Relaxed structures: Ti5TaAl6

One point defect at a time was put into Ti5TaAl6: Ti vacancy (next to 8 Al, 1 Ta and 3 Ti); Al-on-Ti antisite (next to 8 Al, 1 Ta and 3 Ti); Ti vacancy (next to 8 Al and 4 Ti). The perfect cell has 36 atoms. Its lattice was held, and the atoms relaxed.

Ti5TaAl6 (Cmmm), relaxed in r2SCAN:
{"group": "Cmmm", "cell": {"a": 5.618, "b": 8.15, "c": 8.448}, "sites": [["Al", "4e", 0.25, 0.25, 0], ["Al", "8m", 0.25, 0.25, 0.3336], ["Ta", "2c", 0, 0.5, 0.5], ["Ti", "2d", 0, 0, 0.5], ["Ti", "4k", 0, 0, 0.1671], ["Ti", "4l", 0, 0.5, 0.1678]]}

Ti5TaAl6 (Cmmm), relaxed in PBEsol:
{"group": "Cmmm", "cell": {"a": 5.592, "b": 8.104, "c": 8.394}, "sites": [["Al", "4e", 0.25, 0.25, 0], ["Al", "8m", 0.25, 0.25, 0.3332], ["Ta", "2c", 0, 0.5, 0.5], ["Ti", "2d", 0, 0, 0.5], ["Ti", "4k", 0, 0, 0.1668], ["Ti", "4l", 0, 0.5, 0.1674]]}

Ti5TaAl6 (Cmmm), relaxed in r2SCAN+SOC:
{"group": "Cmmm", "cell": {"a": 5.617, "b": 8.149, "c": 8.447}, "sites": [["Al", "4e", 0.25, 0.25, 0], ["Al", "8m", 0.25, 0.25, 0.3336], ["Ta", "2c", 0, 0.5, 0.5], ["Ti", "2d", 0, 0, 0.5], ["Ti", "4k", 0, 0, 0.1671], ["Ti", "4l", 0, 0.5, 0.1677]]}

A neutral Ti vacancy (next to 8 Al, 1 Ta and 3 Ti) in Ti5TaAl6 (Cmmm), 36-atom cell, relaxed in r2SCAN:
{"group": "Cmm2", "cell": {"a": 8.15, "b": 16.855, "c": 8.448}, "sites": [["Al", "4c", 0.25, 0.25, 0.3338], ["Al", "4c", 0.25, 0.25, 0.6677], ["Al", "4c", 0.25, 0.25, 0.999], ["Al", "8f", 0.2482, 0.0827, 0.6665], ["Al", "8f", 0.2492, 0.0829, 0.3335], ["Al", "8f", 0.2498, 0.0835, 0], ["Ta", "2a", 0, 0, 0.5011], ["Ta", "4e", 0, 0.3331, 0.4993], ["Ti", "2a", 0, 0, 0.1627], ["Ti", "2b", 0, 0.5, 0.1642], ["Ti", "2b", 0, 0.5, 0.5017], ["Ti", "2b", 0, 0.5, 0.8334], ["Ti", "4e", 0, 0.1642, 0.8337], ["Ti", "4e", 0, 0.1663, 0.1652], ["Ti", "4e", 0, 0.1664, 0.5019], ["Ti", "4e", 0, 0.3328, 0.1691], ["Ti", "4e", 0, 0.3347, 0.8324]]}

A neutral Ti vacancy (next to 8 Al, 1 Ta and 3 Ti) in Ti5TaAl6 (Cmmm), 36-atom cell, relaxed in PBEsol:
{"group": "Cmm2", "cell": {"a": 8.104, "b": 16.775, "c": 8.394}, "sites": [["Al", "4c", 0.25, 0.25, 0.3333], ["Al", "4c", 0.25, 0.25, 0.6679], ["Al", "4c", 0.25, 0.25, 0.9992], ["Al", "8f", 0.2478, 0.0826, 0.6672], ["Al", "8f", 0.2491, 0.0829, 0.3331], ["Al", "8f", 0.2492, 0.0834, 0.9997], ["Ta", "2a", 0, 0, 0.5011], ["Ta", "4e", 0, 0.3331, 0.4992], ["Ti", "2a", 0, 0, 0.1628], ["Ti", "2b", 0, 0.5, 0.1638], ["Ti", "2b", 0, 0.5, 0.5019], ["Ti", "2b", 0, 0.5, 0.8336], ["Ti", "4e", 0, 0.1646, 0.8337], ["Ti", "4e", 0, 0.1665, 0.1654], ["Ti", "4e", 0, 0.1666, 0.5016], ["Ti", "4e", 0, 0.3328, 0.1691], ["Ti", "4e", 0, 0.3348, 0.8325]]}

A neutral Ti vacancy (next to 8 Al, 1 Ta and 3 Ti) in Ti5TaAl6 (Cmmm), 36-atom cell, relaxed in r2SCAN+SOC:
{"group": "Cmm2", "cell": {"a": 8.149, "b": 16.851, "c": 8.447}, "sites": [["Al", "4c", 0.25, 0.25, 0.001], ["Al", "4c", 0.25, 0.25, 0.3324], ["Al", "4c", 0.25, 0.25, 0.6662], ["Al", "8f", 0.2483, 0.4173, 0.3336], ["Al", "8f", 0.2492, 0.4171, 0.6665], ["Al", "8f", 0.2499, 0.4165, 0.9999], ["Ta", "2b", 0, 0.5, 0.4989], ["Ta", "4e", 0, 0.1669, 0.5007], ["Ti", "2a", 0, 0, 0.1667], ["Ti", "2a", 0, 0, 0.4982], ["Ti", "2a", 0, 0, 0.8358], ["Ti", "2b", 0, 0.5, 0.8372], ["Ti", "4e", 0, 0.1653, 0.1676], ["Ti", "4e", 0, 0.1672, 0.8309], ["Ti", "4e", 0, 0.3335, 0.4981], ["Ti", "4e", 0, 0.3337, 0.8348], ["Ti", "4e", 0, 0.3358, 0.1663]]}

A neutral Al-on-Ti antisite (next to 8 Al, 1 Ta and 3 Ti) in Ti5TaAl6 (Cmmm), 36-atom cell, relaxed in r2SCAN:
{"group": "Cmm2", "cell": {"a": 8.15, "b": 16.855, "c": 8.448}, "sites": [["Al", "2a", 0, 0, 0.8351], ["Al", "4c", 0.25, 0.25, 0.3332], ["Al", "4c", 0.25, 0.25, 0.6668], ["Al", "4c", 0.25, 0.25, 0.9989], ["Al", "8f", 0.2472, 0.4165, 0.0002], ["Al", "8f", 0.2476, 0.4167, 0.6664], ["Al", "8f", 0.2483, 0.0829, 0.3337], ["Ta", "2a", 0, 0, 0.5089], ["Ta", "4e", 0, 0.3331, 0.4982], ["Ti", "2a", 0, 0, 0.1591], ["Ti", "2b", 0, 0.5, 0.1666], ["Ti", "2b", 0, 0.5, 0.5014], ["Ti", "2b", 0, 0.5, 0.8334], ["Ti", "4e", 0, 0.1625, 0.8332], ["Ti", "4e", 0, 0.1673, 0.4996], ["Ti", "4e", 0, 0.1673, 0.167], ["Ti", "4e", 0, 0.3329, 0.1685], ["Ti", "4e", 0, 0.3335, 0.8318]]}

A neutral Al-on-Ti antisite (next to 8 Al, 1 Ta and 3 Ti) in Ti5TaAl6 (Cmmm), 36-atom cell, relaxed in PBEsol:
{"group": "Cmm2", "cell": {"a": 8.104, "b": 16.775, "c": 8.394}, "sites": [["Al", "2a", 0, 0, 0.8355], ["Al", "4c", 0.25, 0.25, 0.3328], ["Al", "4c", 0.25, 0.25, 0.6671], ["Al", "4c", 0.25, 0.25, 0.9989], ["Al", "8f", 0.247, 0.4164, 0.0005], ["Al", "8f", 0.2473, 0.4165, 0.6665], ["Al", "8f", 0.2483, 0.0829, 0.3333], ["Ta", "2a", 0, 0, 0.5087], ["Ta", "4e", 0, 0.333, 0.498], ["Ti", "2a", 0, 0, 0.1592], ["Ti", "2b", 0, 0.5, 0.1664], ["Ti", "2b", 0, 0.5, 0.5014], ["Ti", "2b", 0, 0.5, 0.8337], ["Ti", "4e", 0, 0.1625, 0.8332], ["Ti", "4e", 0, 0.1673, 0.4993], ["Ti", "4e", 0, 0.1675, 0.1671], ["Ti", "4e", 0, 0.3328, 0.1685], ["Ti", "4e", 0, 0.3335, 0.8321]]}

A neutral Al-on-Ti antisite (next to 8 Al, 1 Ta and 3 Ti) in Ti5TaAl6 (Cmmm), 36-atom cell, relaxed in r2SCAN+SOC:
{"group": "Cmm2", "cell": {"a": 8.149, "b": 16.851, "c": 8.447}, "sites": [["Al", "2b", 0, 0.5, 0.1649], ["Al", "4c", 0.25, 0.25, 0.0011], ["Al", "4c", 0.25, 0.25, 0.3333], ["Al", "4c", 0.25, 0.25, 0.6667], ["Al", "8f", 0.2472, 0.0835, 0.9998], ["Al", "8f", 0.2475, 0.0833, 0.3337], ["Al", "8f", 0.2482, 0.4171, 0.6662], ["Ta", "2b", 0, 0.5, 0.491], ["Ta", "4e", 0, 0.1669, 0.5018], ["Ti", "2a", 0, 0, 0.1666], ["Ti", "2a", 0, 0, 0.4986], ["Ti", "2a", 0, 0, 0.8334], ["Ti", "2b", 0, 0.5, 0.8409], ["Ti", "4e", 0, 0.1664, 0.1682], ["Ti", "4e", 0, 0.1671, 0.8315], ["Ti", "4e", 0, 0.3327, 0.8331], ["Ti", "4e", 0, 0.3327, 0.5004], ["Ti", "4e", 0, 0.3375, 0.1668]]}

A neutral Ti vacancy (next to 8 Al and 4 Ti) in Ti5TaAl6 (Cmmm), 36-atom cell, relaxed in r2SCAN:
{"group": "Cmm2", "cell": {"a": 8.15, "b": 16.855, "c": 8.448}, "sites": [["Al", "4c", 0.25, 0.25, 0.3333], ["Al", "4c", 0.25, 0.25, 0.6671], ["Al", "4c", 0.25, 0.25, 0.9988], ["Al", "8f", 0.2489, 0.0828, 0.3337], ["Al", "8f", 0.2497, 0.0833, 0.0001], ["Al", "8f", 0.25, 0.0835, 0.6667], ["Ta", "2b", 0, 0.5, 0.502], ["Ta", "4e", 0, 0.1663, 0.501], ["Ti", "2a", 0, 0, 0.1625], ["Ti", "2a", 0, 0, 0.5055], ["Ti", "2b", 0, 0.5, 0.1661], ["Ti", "2b", 0, 0.5, 0.8326], ["Ti", "4e", 0, 0.1639, 0.8313], ["Ti", "4e", 0, 0.1661, 0.1661], ["Ti", "4e", 0, 0.333, 0.1683], ["Ti", "4e", 0, 0.3331, 0.4987], ["Ti", "4e", 0, 0.3345, 0.8333]]}

A neutral Ti vacancy (next to 8 Al and 4 Ti) in Ti5TaAl6 (Cmmm), 36-atom cell, relaxed in PBEsol:
{"group": "Cmm2", "cell": {"a": 8.104, "b": 16.775, "c": 8.394}, "sites": [["Al", "4c", 0.25, 0.25, 0.3329], ["Al", "4c", 0.25, 0.25, 0.6673], ["Al", "4c", 0.25, 0.25, 0.9988], ["Al", "8f", 0.2488, 0.0828, 0.3334], ["Al", "8f", 0.249, 0.0831, 0.9999], ["Al", "8f", 0.2494, 0.0834, 0.6673], ["Ta", "2b", 0, 0.5, 0.5021], ["Ta", "4e", 0, 0.1664, 0.5006], ["Ti", "2a", 0, 0, 0.1634], ["Ti", "2a", 0, 0, 0.5056], ["Ti", "2b", 0, 0.5, 0.1659], ["Ti", "2b", 0, 0.5, 0.833], ["Ti", "4e", 0, 0.1643, 0.8314], ["Ti", "4e", 0, 0.1664, 0.1661], ["Ti", "4e", 0, 0.333, 0.1683], ["Ti", "4e", 0, 0.3331, 0.4983], ["Ti", "4e", 0, 0.3345, 0.8334]]}

A neutral Ti vacancy (next to 8 Al and 4 Ti) in Ti5TaAl6 (Cmmm), 36-atom cell, relaxed in r2SCAN+SOC:
{"group": "Cmm2", "cell": {"a": 8.149, "b": 16.851, "c": 8.447}, "sites": [["Al", "4c", 0.25, 0.25, 0.0012], ["Al", "4c", 0.25, 0.25, 0.3329], ["Al", "4c", 0.25, 0.25, 0.6667], ["Al", "8f", 0.2489, 0.0828, 0.6662], ["Al", "8f", 0.2497, 0.0833, 0.9999], ["Al", "8f", 0.25, 0.0835, 0.3334], ["Ta", "2b", 0, 0.5, 0.498], ["Ta", "4e", 0, 0.1663, 0.499], ["Ti", "2a", 0, 0, 0.4945], ["Ti", "2a", 0, 0, 0.8374], ["Ti", "2b", 0, 0.5, 0.1674], ["Ti", "2b", 0, 0.5, 0.8339], ["Ti", "4e", 0, 0.164, 0.1686], ["Ti", "4e", 0, 0.1661, 0.8339], ["Ti", "4e", 0, 0.333, 0.8317], ["Ti", "4e", 0, 0.3331, 0.5013], ["Ti", "4e", 0, 0.3345, 0.1668]]}
